Relaxed structures: ZnAs

A uniaxial stress strained ZnAs along [010]. Positive strain is tensile. The atoms and the rest of the lattice relaxed, so that the only stress is the imposed one.

ZnAs (Pbca), -0.8% uniaxial strain along [010], relaxed in r2SCAN:
{"group": "Pbca", "cell": {"a": 5.692, "b": 7.183, "c": 7.571}, "sites": [["As", "8c", 0.1368, 0.5742, 0.8994], ["Zn", "8c", 0.037, 0.1142, 0.1338]]}

ZnAs (Pbca), -0.8% uniaxial strain along [010], relaxed in PBEsol:
{"group": "Pbca", "cell": {"a": 5.643, "b": 7.147, "c": 7.516}, "sites": [["As", "8c", 0.138, 0.5755, 0.8982], ["Zn", "8c", 0.0404, 0.1147, 0.134]]}

ZnAs (Pbca), -1.6% uniaxial strain along [010], relaxed in r2SCAN:
{"group": "Pbca", "cell": {"a": 5.706, "b": 7.125, "c": 7.585}, "sites": [["As", "8c", 0.1368, 0.5746, 0.8998], ["Zn", "8c", 0.0382, 0.1133, 0.1342]]}

ZnAs (Pbca), -1.6% uniaxial strain along [010], relaxed in PBEsol:
{"group": "Pbca", "cell": {"a": 5.658, "b": 7.089, "c": 7.529}, "sites": [["As", "8c", 0.1382, 0.5758, 0.8986], ["Zn", "8c", 0.0416, 0.1138, 0.1344]]}

ZnAs (Pbca), -2.4% uniaxial strain along [010], relaxed in r2SCAN:
{"group": "Pbca", "cell": {"a": 5.722, "b": 7.067, "c": 7.597}, "sites": [["As", "8c", 0.1368, 0.5749, 0.9002], ["Zn", "8c", 0.0395, 0.1124, 0.1347]]}

ZnAs (Pbca), -2.4% uniaxial strain along [010], relaxed in PBEsol:
{"group": "Pbca", "cell": {"a": 5.674, "b": 7.031, "c": 7.544}, "sites": [["As", "8c", 0.1384, 0.5761, 0.8991], ["Zn", "8c", 0.0428, 0.1128, 0.1349]]}

ZnAs (Pbca), -2.4% uniaxial strain along [010], other dimensions held, relaxed in r2SCAN:
{"group": "Pbca", "cell": {"a": 5.676, "b": 7.067, "c": 7.562}, "sites": [["As", "8c", 0.1373, 0.575, 0.8998], ["Zn", "8c", 0.0393, 0.1128, 0.1346]]}

ZnAs (Pbca), -2.4% uniaxial strain along [010], other dimensions held, relaxed in PBEsol:
{"group": "Pbca", "cell": {"a": 5.628, "b": 7.031, "c": 7.502}, "sites": [["As", "8c", 0.1388, 0.5763, 0.8987], ["Zn", "8c", 0.0427, 0.1135, 0.1349]]}
